Crystal record: GaAlNSb (Pm)

GaAlNSb was derived from GaAlAsSb (Pm; itself made from GaSb by substitution) by replacing As by N.

How was it computed?
VASP relaxed the cell in PBE, with PBE PAW potentials (N, Al, Ga_d, Sb), a 520 eV cutoff, Gaussian smearing of 0.1 eV. A copy was also relaxed with the machine-learned potential PET-OMat-S.

Computing times, on virtual CPUs of a shared server
Method | k-points | One run
PBE (VASP) | 6×9×5 | 2.5 min on 1 CPU
revTPSS (VASP) | 6×9×5 | 4.1 min on 2 CPUs
PET-OMat-S | n/a | under 1 s on 1 CPU
One run is the wall time to compute the 8-atom cell from scratch, at fixed geometry with those k-points, plus any analysis of its bands, orbitals and charges, which differs between methods.

The density of states is a broadened average over interpolated bands, and can be 20% or more from the value at the Fermi level itself.

Where are the atoms?
data_GaAlNSb
_symmetry_space_group_name_H-M 'Pm'
_symmetry_Int_Tables_number 6
_cell_length_a 6.135
_cell_length_b 3.641
_cell_length_c 6.727
_cell_angle_alpha 90
_cell_angle_beta 90.49
_cell_angle_gamma 90
loop_
_atom_site_label
_atom_site_fract_x
_atom_site_fract_y
_atom_site_fract_z
Al1 0.939 0 0.3963
Al2 0.066 0.5 0.7516
Ga1 0.548 0.5 0.237
Ga2 0.4462 0 0.6124
N1 0.6292 0 0.3696
N2 0.1169 0 0.6348
Sb1 0.1211 0.5 0.1582
Sb2 0.634 0.5 0.8401

What does the calculation predict?
Property | Method and value
Formation energy (eV/atom) | PBE gives −0.193, PET-OMat-S gives −0.222
Volume per atom (Å³) | PBE gives 18.78, PET-OMat-S gives 18.66
Bulk modulus (GPa) | PET-OMat-S gives 79
Density of states at E_F (states/eV per atom) | PBE gives 0.23

It has no band gap in PBE.

What is known of its stability?
At 0 K, PET-OMat-S finds no imaginary vibration in a supercell of 64 atoms.